Relaxed structures: Rb2CdSe2O6

In Rb2CdSe2O6, every Rb atom was replaced by K or Cs. Each began in the structure of Rb2CdSe2O6, and the atoms and the lattice relaxed within its symmetry.

Rb2CdSe2O6 (R-3m), relaxed in PBEsol (VASP):
{"group": "R-3m", "cell": {"a": 5.754, "c": 19.635}, "sites": [["Cd", "3a", 0, 0, 0], ["O", "18h", 0.0213, 0.5107, 0.2562], ["Rb", "6c", 0, 0, 0.1972], ["Se", "6c", 0, 0, 0.3732]]}

Rb2CdSe2O6 (R-3m), relaxed in LDA (CP2K):
{"group": "R-3m", "cell": {"a": 5.691, "c": 19.253}, "sites": [["Cd", "3a", 0, 0, 0], ["O", "18h", 0.0177, 0.5088, 0.2545], ["Rb", "6c", 0, 0, 0.1976], ["Se", "6c", 0, 0, 0.3743]]}

K2CdSe2O6 (R-3m), relaxed in LDA (CP2K):
{"group": "R-3m", "cell": {"a": 5.634, "c": 18.491}, "sites": [["Cd", "3a", 0, 0, 0], ["K", "6c", 0, 0, 0.197], ["O", "18h", 0.0146, 0.5073, 0.2501], ["Se", "6c", 0, 0, 0.3775]]}

Cs2CdSe2O6 (R-3m), relaxed in PBEsol (VASP):
{"group": "R-3m", "cell": {"a": 5.826, "c": 20.7}, "sites": [["Cd", "3a", 0, 0, 0], ["Cs", "6c", 0, 0, 0.199], ["O", "18h", 0.0247, 0.5124, 0.2613], ["Se", "6c", 0, 0, 0.3698]]}

Cs2CdSe2O6 (R-3m), relaxed in LDA (CP2K):
{"group": "R-3m", "cell": {"a": 5.771, "c": 20.351}, "sites": [["Cd", "3a", 0, 0, 0], ["Cs", "6c", 0, 0, 0.1989], ["O", "18h", 0.0216, 0.5108, 0.2601], ["Se", "6c", 0, 0, 0.3706]]}

K2CdSe2O6 (R-3m), held on the lattice of Rb2CdSe2O6, relaxed in PBEsol (VASP):
{"group": "R-3m", "cell": {"a": 5.754, "c": 19.634}, "sites": [["Cd", "3a", 0, 0, 0], ["K", "6c", 0, 0, 0.1967], ["O", "18h", 0.02, 0.51, 0.2547], ["Se", "6c", 0, 0, 0.375]]}

K2CdSe2O6 (R-3m), held on the lattice of Rb2CdSe2O6, relaxed in LDA (CP2K):
{"group": "R-3m", "cell": {"a": 5.691, "c": 19.25}, "sites": [["Cd", "3a", 0, 0, 0], ["K", "6c", 0, 0, 0.196], ["O", "18h", 0.0159, 0.508, 0.2526], ["Se", "6c", 0, 0, 0.3767]]}
